Relaxed structures: TiTaAl2

In TiTaAl2, every Al atom was replaced by Cu or Ge. Each began in the structure of TiTaAl2, and the atoms and the lattice relaxed within its symmetry.

TiTaCu2 (Pmmm), relaxed in PBE (VASP):
{"group": "Pmmm", "cell": {"a": 2.779, "b": 3.877, "c": 5.47}, "sites": [["Cu", "2q", 0, 0, 0.2469], ["Ta", "1h", 0.5, 0.5, 0.5], ["Ti", "1f", 0.5, 0.5, 0]]}

TiTaCu2 (Pmmm), relaxed in r2SCAN (our DFT code):
{"group": "Pmmm", "cell": {"a": 2.844, "b": 3.797, "c": 5.331}, "sites": [["Cu", "2q", 0, 0, 0.2461], ["Ta", "1h", 0.5, 0.5, 0.5], ["Ti", "1f", 0.5, 0.5, 0]]}

TiTaGe2 (Pmmm), unstable to distortion according to a learned potential, relaxed in PBE (VASP):
{"group": "Pmmm", "cell": {"a": 3.401, "b": 3.417, "c": 5.692}, "sites": [["Ge", "2q", 0, 0, 0.2478], ["Ta", "1h", 0.5, 0.5, 0.5], ["Ti", "1f", 0.5, 0.5, 0]]}

TiTaGe2 (Pmmm), unstable to distortion according to a learned potential, relaxed in r2SCAN (our DFT code):
{"group": "Pmmm", "cell": {"a": 3.373, "b": 3.403, "c": 5.635}, "sites": [["Ge", "2q", 0, 0, 0.2481], ["Ta", "1h", 0.5, 0.5, 0.5], ["Ti", "1f", 0.5, 0.5, 0]]}

TiTaCu2 (Pmmm), held on the lattice of TiTaAl2, relaxed in PBE (VASP):
{"group": "Pmmm", "cell": {"a": 2.84, "b": 4.098, "c": 5.664}, "sites": [["Cu", "2q", 0, 0, 0.2532], ["Ta", "1h", 0.5, 0.5, 0.5], ["Ti", "1f", 0.5, 0.5, 0]]}

TiTaCu2 (Pmmm), held on the lattice of TiTaAl2, relaxed in r2SCAN (our DFT code):
{"group": "Pmmm", "cell": {"a": 2.828, "b": 4.077, "c": 5.641}, "sites": [["Cu", "2q", 0, 0, 0.2537], ["Ta", "1h", 0.5, 0.5, 0.5], ["Ti", "1f", 0.5, 0.5, 0]]}
